Computed properties of SrCoInO6 (P-31c)

This crystal was derived from SrIrGaO6 (P312) by replacing Ir by Co, then rearranging the Ga and Co atoms into a pattern of space group P-31c, then replacing Ga by In.

How was it computed?
The geometry is from r2SCAN (VASP, 520 eV cutoff) under symmetry constraints. Values from PBEsol (VASP) follow a separate relaxation.

Computing times, on virtual CPUs of a shared Intel Xeon server
Method | k-points | One run
r2SCAN (VASP) | 7×7×3 | not given
PBEsol (VASP) | 7×7×3 | not given
r2SCAN-L (VASP) | 7×7×3 | not given
HSE06 (VASP) | 4×4×2 | not given
PBEsol+DMFT (w2dynamics) | 8×8×4 | 13 min on 8 CPUs
One run is the wall time to compute the 18-atom cell from scratch, at fixed geometry with those k-points, plus any analysis of its bands, orbitals and charges, which differs between methods. DMFT's k-points and times are for primitive cells, which can have fewer atoms, and one run covers its bands and all the iterations of its loop.

r2SCAN often misses the gap of magnetic compounds like this one. Bulk SrCoInO6 was computed with parallel spins. At its relaxed geometry under PBEsol, one antiparallel start ends about 40 meV per magnetic atom higher, and no other order was tried.

Where are the atoms?
The crystal is trigonal (P-31c). Its primitive cell in POSCAR format:
SrCoInO6
1.0
5.3015 0 0
-2.6507 4.5912 0
0 0 10.3826
O In Co Sr
12 2 2 2
Direct
0.4087 0.0667 0.3526
0.3627 0.9747 0.8526
0.9644 0.3731 0.3526
0.0564 0.4191 0.8526
0.658 0.6224 0.3526
0.612 0.6684 0.8526
0.9644 0.6224 0.1474
0.0564 0.6684 0.6474
0.658 0.0667 0.1474
0.612 0.9747 0.6474
0.4087 0.3731 0.1474
0.3627 0.4191 0.6474
0.3437 0.6874 0.25
0.677 0.3541 0.75
0.3437 0.6874 0.75
0.677 0.3541 0.25
0.0104 0.0207 0
0.0104 0.0207 0.5

What is known of its stability?
At 0 K, the machine-learned potential PET-OMat-S finds no imaginary vibration in a supercell of 72 atoms.

What does the calculation predict?
Method | Formation energy (eV/atom) | Spin moment per atom (μB) | Volume per atom (Å³)
r2SCAN | −1.325 | 0.44 | 14.04
PBEsol | −1.228 | 0.44 | 13.84

It has no band gap in r2SCAN, and the states at the Fermi level are mainly O p. Local-orbital WC in the program SIESTA has no result, as it failed a test of convergence. Dynamical mean-field theory (PBEsol+DMFT in w2dynamics; U = 8.1 eV and J = 0.88 eV on Co d; a static U of 8 eV on O p) describes the paramagnet at 600 K. Such results depend on U and J, and some true Mott insulators stay metals. The paramagnet is a semimetal, or has a gap too narrow to survive at this temperature. It has no large unscreened d moment.